Magnetic moments of GdZrCo12P7 (P-6)

The starting structure is that of Zr2Fe12P7 (P-6), with the Zr on one of its sites replaced by Gd, and Fe replaced by Co.

VASP relaxed the atoms and the lattice in PBE+U, with PBE PAW potentials (P, Co, Zr_sv, Gd), a 520 eV cutoff, Gaussian smearing of 0.1 eV, U = 6 eV on Gd f and 4×4×8 k-points along the computed cell's own vectors. The spins are collinear and spin–orbit coupling is left out, so no moment has an orbital part. An atom's moment is the part within a sphere round it, so the atoms' moments needn't add up to the cell's. In a test, such moments on V to Ni lay typically 0.2 to 0.4 μB from measured ordered moments. In a test, a search of spin orders like the one below ended with antiparallel spins for three in four known antiferromagnets, and with parallel ones for seven in eight ferromagnets.

Computing times, on virtual CPUs of a shared Intel Xeon server
Method | k-points | Work | Runs | Total CPU time
PBE+U (VASP) | 4×4×8 | 1 cell of 21 atoms, relaxed | 4 | 2.6 h
A total includes any relaxation, mostly from another method's geometry, and further runs for band edges, spin states, other properties or references, whose cells and meshes can differ.

The PBE+U formation energy is against the pure elements, each relaxed by the same method, and has no fitted corrections. In a test on known compounds, such values lay typically 0.05 eV per atom from measured enthalpies, and over 0.18 in one case of ten. It doesn't show whether the crystal is stable against other compounds.

Property | Method and value
Net spin moment of the 21-atom cell | PBE+U gives 1.59 μB
Formation energy | PBE+U gives −0.795 eV/atom
Volume | PBE+U gives 11.85 Å³ per atom

In PBE+U the state given has antiparallel spins that don't cancel, and no gap or one of under 0.1 eV. Its spins started with sizes of 2.5 μB on Co and 7 μB on Gd. The crystal was first relaxed from a start with the spin of Gd opposed to those of the 3d metals, and two other patterns of signs were then tried at that geometry. The first state is the one given. The nearest other had parallel spins, with a net moment of 12.48 μB for this cell, and lay within 1 meV per atom of Co or Gd of it, above or below. So small a difference leaves the true order open. The relaxation kept the symmetry of the atoms and their starting spins. Any distortions of under 0.02 Å were then averaged out.

The crystal is hexagonal (P-6). Its 21-atom cell in fractional coordinates:
a, b, c = 8.97, 8.97, 3.572 Å; α, β, γ = 90°, 90°, 120°
P 0.737 0.9574 0
P 0.2205 0.263 0
P 0.0426 0.7795 0
P 0.4482 0.0743 0.5
P 0.6261 0.5518 0.5
P 0.9257 0.3739 0.5
P 0.3333 0.6667 0
Co 0.7677 0.7217 0
Co 0.9541 0.2323 0
Co 0.2783 0.0459 0
Co 0.4868 0.9403 0
Co 0.4535 0.5132 0
Co 0.0597 0.5465 0
Co 0.7124 0.1047 0.5
Co 0.3923 0.2876 0.5
Co 0.8953 0.6077 0.5
Co 0.5711 0.7698 0.5
Co 0.1987 0.4289 0.5
Co 0.2302 0.8013 0.5
Zr 0.6667 0.3333 0
Gd 0 0 0.5

Spin moments in μB, in the same order of atoms:
PBE+U: −0.01 −0.01 −0.01 0.00 0.00 0.00 0.02 −0.35 −0.35 −0.35 −0.37 −0.37 −0.37 −0.35 −0.35 −0.35 −0.80 −0.80 −0.80 −0.09 6.88